Relaxed structures: BN

The amount of Cl in BN was varied, by putting it in place of one N atom in cells of 72, 48 and 32 atoms. In each cell the atoms and the lattice relaxed.

BN (P63mc), relaxed in TPSS (VASP):
{"group": "P6_3mc", "cell": {"a": 2.555, "c": 4.225}, "sites": [["B", "2b", "1/3", "2/3", 0.9999], ["N", "2b", "1/3", "2/3", 0.3745]]}

Cl substituting for N in BN (P63mc), 2.78% Cl, spin-polarized, relaxed in r2SCAN (our DFT code) (doubtful: the cell's symmetry or starting geometry may have kept it from a lower structure):
{"group": "P3m1", "cell": {"a": 7.685, "c": 8.495}, "sites": [["B", "1a", 0, 0, 0.4993], ["B", "1a", 0, 0, 0.9718], ["B", "1b", "1/3", "2/3", 0.5012], ["B", "1b", "1/3", "2/3", 0.9999], ["B", "1c", "2/3", "1/3", 0.0007], ["B", "1c", "2/3", "1/3", 0.5003], ["B", "3d", 0.1111, 0.5555, 0.7507], ["B", "3d", 0.1116, 0.5558, 0.2508], ["B", "3d", 0.1129, 0.2259, 0.7459], ["B", "3d", 0.1302, 0.2605, 0.264], ["B", "3d", 0.4442, 0.2221, 0.2511], ["B", "3d", 0.445, 0.2225, 0.7507], ["B", "6e", 0, 0.3327, 0.9993], ["B", "6e", 0.3355, 0.0004, 0.5025], ["Cl", "1a", 0, 0, 0.1702], ["N", "1a", 0, 0, 0.6841], ["N", "1b", "1/3", "2/3", 0.187], ["N", "1b", "1/3", "2/3", 0.6878], ["N", "1c", "2/3", "1/3", 0.188], ["N", "1c", "2/3", "1/3", 0.6877], ["N", "3d", 0.1109, 0.5555, 0.4384], ["N", "3d", 0.111, 0.5555, 0.9371], ["N", "3d", 0.1135, 0.2269, 0.9286], ["N", "3d", 0.1137, 0.2273, 0.4409], ["N", "3d", 0.4444, 0.2222, 0.4378], ["N", "3d", 0.4446, 0.2223, 0.9378], ["N", "6e", 0.0011, 0.3374, 0.188], ["N", "6e", 0.335, 0.0008, 0.6869]]}

Cl substituting for N in BN (P63mc), 2.78% Cl, spin-polarized, relaxed in PBEsol (our DFT code) (doubtful):
{"group": "P3m1", "cell": {"a": 7.672, "c": 8.481}, "sites": [["B", "1a", 0, 0, 0.4995], ["B", "1a", 0, 0, 0.9709], ["B", "1b", "1/3", "2/3", 0.5017], ["B", "1b", "1/3", "2/3", 0], ["B", "1c", "2/3", "1/3", 0.0006], ["B", "1c", "2/3", "1/3", 0.5004], ["B", "3d", 0.1111, 0.5556, 0.7508], ["B", "3d", 0.1128, 0.2256, 0.746], ["B", "3d", 0.1132, 0.5566, 0.252], ["B", "3d", 0.1324, 0.2648, 0.2639], ["B", "3d", 0.4445, 0.2222, 0.251], ["B", "3d", 0.4451, 0.2225, 0.7508], ["B", "6e", 0.3332, 0.0005, 0.9996], ["B", "6e", 0.3355, 0.0007, 0.5027], ["Cl", "1a", 0, 0, 0.1743], ["N", "1a", 0, 0, 0.684], ["N", "1b", "1/3", "2/3", 0.1865], ["N", "1b", "1/3", "2/3", 0.6877], ["N", "1c", "2/3", "1/3", 0.1876], ["N", "1c", "2/3", "1/3", 0.6873], ["N", "3d", 0.111, 0.5555, 0.4381], ["N", "3d", 0.1111, 0.5555, 0.9368], ["N", "3d", 0.1131, 0.2261, 0.9296], ["N", "3d", 0.1137, 0.2273, 0.4402], ["N", "3d", 0.4444, 0.2222, 0.4374], ["N", "3d", 0.4449, 0.2224, 0.9374], ["N", "6e", 0.0003, 0.3367, 0.187], ["N", "6e", 0.3348, 0.0008, 0.6868]]}

Cl substituting for N in BN (P63mc), 2.78% Cl, spin-polarized, relaxed in HSE06 (our DFT code) (doubtful: the cell's symmetry or starting geometry may have kept it from a lower structure):
{"group": "P3m1", "cell": {"a": 7.656, "c": 8.465}, "sites": [["B", "1a", 0, 0, 0.4992], ["B", "1a", 0, 0, 0.9716], ["B", "1b", "1/3", "2/3", 0.5011], ["B", "1b", "1/3", "2/3", 0.9998], ["B", "1c", "2/3", "1/3", 0.0006], ["B", "1c", "2/3", "1/3", 0.5002], ["B", "3d", 0.111, 0.5555, 0.7507], ["B", "3d", 0.1113, 0.5557, 0.2505], ["B", "3d", 0.1129, 0.2259, 0.7457], ["B", "3d", 0.1293, 0.2585, 0.264], ["B", "3d", 0.4441, 0.222, 0.2508], ["B", "3d", 0.4449, 0.2225, 0.7506], ["B", "6e", 0.0001, 0.3325, 0.9993], ["B", "6e", 0.3355, 0.0004, 0.5023], ["Cl", "1a", 0, 0, 0.1691], ["N", "1a", 0, 0, 0.6844], ["N", "1b", "1/3", "2/3", 0.1872], ["N", "1b", "1/3", "2/3", 0.688], ["N", "1c", "2/3", "1/3", 0.188], ["N", "1c", "2/3", "1/3", 0.6879], ["N", "3d", 0.1109, 0.5555, 0.9373], ["N", "3d", 0.111, 0.5555, 0.4385], ["N", "3d", 0.1136, 0.2271, 0.4416], ["N", "3d", 0.1136, 0.2273, 0.9282], ["N", "3d", 0.4444, 0.2222, 0.4379], ["N", "3d", 0.4446, 0.2223, 0.9379], ["N", "6e", 0.0012, 0.3375, 0.1883], ["N", "6e", 0.3351, 0.0008, 0.687]]}

Cl substituting for N in BN (P63mc), 4.17% Cl, spin-polarized, relaxed in r2SCAN (our DFT code) (doubtful: the cell's symmetry or starting geometry may have kept it from a lower structure):
{"group": "R3", "cell": {"a": 8.91, "c": 12.798}, "sites": [["B", "3a", 0, 0, 0.1843], ["B", "3a", 0, 0, 0.5], ["B", "3a", 0, 0, 0.8332], ["B", "9b", 0, 0.197, 0.9904], ["B", "9b", 0.0004, 0.6661, 0.6659], ["B", "9b", 0.0007, 0.5007, 0.8339], ["B", "9b", 0.0014, 0.5014, 0.1653], ["B", "9b", 0.0026, 0.168, 0.3357], ["B", "9b", 0.1654, 0.0023, 0.6663], ["B", "9b", 0.1677, 0.3359, 0.8318], ["Cl", "3a", 0, 0, 0.0523], ["N", "3a", 0, 0, 0.3765], ["N", "3a", 0, 0, 0.7089], ["N", "9b", 0.0002, 0.666, 0.5414], ["N", "9b", 0.001, 0.1697, 0.2135], ["N", "9b", 0.0049, 0.5013, 0.3738], ["N", "9b", 0.1627, 0.496, 0.5392], ["N", "9b", 0.1646, 0.8309, 0.3755], ["N", "9b", 0.1659, 0.0006, 0.5417], ["N", "9b", 0.1675, 0.338, 0.0422]]}

Cl substituting for N in BN (P63mc), 4.17% Cl, spin-polarized, relaxed in PBEsol (our DFT code) (doubtful):
{"group": "R3", "cell": {"a": 8.887, "c": 12.778}, "sites": [["B", "3a", 0, 0, 0.1664], ["B", "3a", 0, 0, 0.4991], ["B", "3a", 0, 0, 0.8514], ["B", "9b", 0.0002, 0.1997, 0.6565], ["B", "9b", 0.0002, 0.6662, 0.3324], ["B", "9b", 0.0006, 0.5008, 0.5005], ["B", "9b", 0.0016, 0.5015, 0.8318], ["B", "9b", 0.0026, 0.1684, 0.0021], ["B", "9b", 0.166, 0.0025, 0.3326], ["B", "9b", 0.1678, 0.832, 0.4982], ["Cl", "3a", 0, 0, 0.7173], ["N", "3a", 0, 0, 0.0434], ["N", "3a", 0, 0, 0.3761], ["N", "9b", 0.0002, 0.6662, 0.2085], ["N", "9b", 0.0007, 0.1695, 0.8799], ["N", "9b", 0.0045, 0.5016, 0.0409], ["N", "9b", 0.1627, 0.4961, 0.2063], ["N", "9b", 0.1646, 0.831, 0.0425], ["N", "9b", 0.166, 0.0006, 0.2087], ["N", "9b", 0.1678, 0.3374, 0.7094]]}

Cl substituting for N in BN (P63mc), 6.25% Cl, relaxed in r2SCAN (our DFT code) (doubtful: the cells may differ in a second way, such as a distortion that only some of them made, so their differences needn't come from the stated change):
32
Lattice="0 -4.5122 -4.2808 0 4.5145 -4.2832 5.227 -0.0011 4.282" pbc="T T T"
Cl 0 1.455 -6.935
B 0 -1.487 -6.449
B 1.578 0.638 -6.366
N 0 -1.5 -4.863
N 2.63 -1.508 -4.832
N 1.349 0.734 -4.822
N 0 3.061 -4.788
B 0 -3.002 -4.471
B 1.328 -0.756 -4.293
B 0 1.523 -4.322
B 2.637 1.522 -4.26
B 3.903 -0.752 -4.248
N 0 1.58 -2.757
N 2.526 -2.96 -2.729
N 1.335 -0.751 -2.731
N 3.868 -0.78 -2.671
N 2.701 1.554 -2.73
N 1.359 3.733 -2.672
B 2.575 -1.56 -2.158
B 2.652 2.953 -2.16
B 3.649 0.637 -2.084
B 0 -0.893 -1.961
B 0.924 0.555 -2.042
N 3.93 -3.761 -0.542
N 2.597 -1.509 -0.55
N 3.878 0.733 -0.54
N 1.297 0.752 -0.543
B 1.324 -0.753 0.034
B 3.899 -0.757 -0.011
B 2.59 1.52 0.022
N 3.892 -0.752 1.551
B 4.303 0.554 2.24

Cl substituting for N in BN (P63mc), 6.25% Cl, relaxed in PBEsol (our DFT code) (doubtful: the cells may differ in a second way, such as a distortion that only some of them made, so their differences needn't come from the stated change):
32
Lattice="0 -4.5057 -4.2763 0 4.5049 -4.2754 5.2093 0.0004 4.2759" pbc="T T T"
Cl 0 1.459 -6.92
B 0 -1.485 -6.443
B 1.569 0.632 -6.356
N 0 -1.499 -4.856
N 2.62 -1.508 -4.825
N 1.341 0.73 -4.814
N 0 3.055 -4.781
B 0 -3.001 -4.466
B 1.321 -0.761 -4.288
B 0 1.518 -4.319
B 2.624 1.515 -4.254
B 3.89 -0.751 -4.244
N 0 1.578 -2.755
N 2.529 -2.961 -2.721
N 1.332 -0.755 -2.728
N 3.857 -0.78 -2.667
N 2.68 1.544 -2.721
N 1.352 3.725 -2.667
B 2.569 -1.557 -2.153
B 2.64 2.949 -2.153
B 3.64 0.633 -2.08
B 0 -0.889 -1.956
B 0.942 0.566 -2.045
N 3.911 -3.755 -0.54
N 2.589 -1.508 -0.549
N 1.298 0.75 -0.539
N 3.868 0.731 -0.538
B 1.32 -0.751 0.032
B 3.888 -0.76 -0.012
B 2.585 1.515 0.022
N 3.877 -0.754 1.548
B 4.267 0.567 2.23

Cl substituting for N in BN (P63mc), 6.25% Cl, relaxed in LDA (GPAW) (doubtful: the cells may differ in a second way, such as a distortion that only some of them made, so their differences needn't come from the stated change):
32
Lattice="0 -4.4734 -4.2476 0 4.4717 -4.2458 5.1685 0.0008 4.2467" pbc="T T T"
Cl 0 1.448 -6.872
B 0 -1.475 -6.399
B 1.554 0.627 -6.312
N 0 -1.488 -4.823
N 2.599 -1.498 -4.793
N 1.33 0.725 -4.78
N 0 3.033 -4.749
B 0 -2.979 -4.434
B 1.31 -0.756 -4.258
B 0 1.506 -4.288
B 3.859 -0.746 -4.215
B 2.603 1.502 -4.225
N 2.51 -2.94 -2.703
N 1.322 -0.749 -2.71
N 2.658 1.533 -2.703
N 0 1.566 -2.735
N 3.827 -0.776 -2.65
N 1.341 3.697 -2.649
B 2.55 -1.545 -2.138
B 3.615 0.628 -2.065
B 2.619 2.928 -2.137
B 0.939 0.564 -2.033
B 0 -0.883 -1.943
N 3.88 -3.729 -0.536
N 2.569 -1.497 -0.546
N 1.288 0.744 -0.535
N 3.839 0.725 -0.534
B 3.858 -0.755 -0.012
B 1.31 -0.745 0.032
B 2.566 1.503 0.021
N 3.847 -0.748 1.537
B 4.23 0.565 2.214

Cl substituting for N in BN (P63mc), 6.25% Cl, relaxed in TPSS (VASP) (doubtful: the cells may differ in a second way, such as a distortion that only some of them made, so their differences needn't come from the stated change):
32
Lattice="0 -4.5307 -4.2967 0 4.5318 -4.2978 5.2455 -0.0005 4.2973" pbc="T T T"
Cl 0 1.462 -6.958
B 0 -1.49 -6.474
B 1.59 0.637 -6.388
N 0 -1.507 -4.881
N 2.639 -1.515 -4.849
N 1.354 0.735 -4.839
N 0 3.072 -4.805
B 0 -3.016 -4.49
B 1.332 -0.762 -4.309
B 3.917 -0.754 -4.264
B 0 1.527 -4.342
B 2.644 1.526 -4.274
N 0 1.588 -2.768
N 2.539 -2.973 -2.737
N 1.341 -0.756 -2.741
N 3.881 -0.783 -2.681
N 2.707 1.558 -2.738
N 1.364 3.748 -2.681
B 2.585 -1.568 -2.165
B 2.66 2.963 -2.165
B 0.932 0.562 -2.05
B 3.656 0.637 -2.09
B 0 -0.893 -1.965
N 2.606 -1.516 -0.552
N 3.941 -3.776 -0.544
N 3.892 0.735 -0.542
N 1.305 0.756 -0.544
B 1.329 -0.755 0.033
B 3.914 -0.763 -0.011
B 2.601 1.526 0.024
N 3.905 -0.756 1.556
B 4.313 0.561 2.247

Cl substituting for N in BN (P63mc), 6.25% Cl, relaxed in HSE06 (our DFT code) (doubtful: the cells may differ in a second way, such as a distortion that only some of them made, so their differences needn't come from the stated change):
32
Lattice="0 -4.496 -4.2643 0 4.4974 -4.2657 5.2031 -0.0007 4.265" pbc="T T T"
Cl 0 1.449 -6.907
B 0 -1.481 -6.425
B 1.568 0.634 -6.34
N 0 -1.494 -4.843
N 2.617 -1.503 -4.813
N 1.341 0.731 -4.801
N 0 3.049 -4.768
B 0 -2.992 -4.456
B 1.32 -0.755 -4.277
B 0 1.515 -4.306
B 3.885 -0.749 -4.233
B 2.624 1.515 -4.244
N 2.517 -2.95 -2.718
N 3.851 -0.778 -2.66
N 1.328 -0.749 -2.719
N 2.686 1.547 -2.718
N 0 1.573 -2.744
N 1.352 3.719 -2.661
B 2.639 2.944 -2.15
B 2.564 -1.553 -2.15
B 3.635 0.633 -2.075
B 0 -0.89 -1.951
B 0.924 0.556 -2.034
N 3.91 -3.748 -0.54
N 2.586 -1.503 -0.548
N 1.293 0.749 -0.54
N 3.862 0.731 -0.536
B 3.883 -0.756 -0.012
B 1.318 -0.75 0.032
B 2.579 1.514 0.021
N 3.875 -0.75 1.546
B 4.279 0.556 2.231
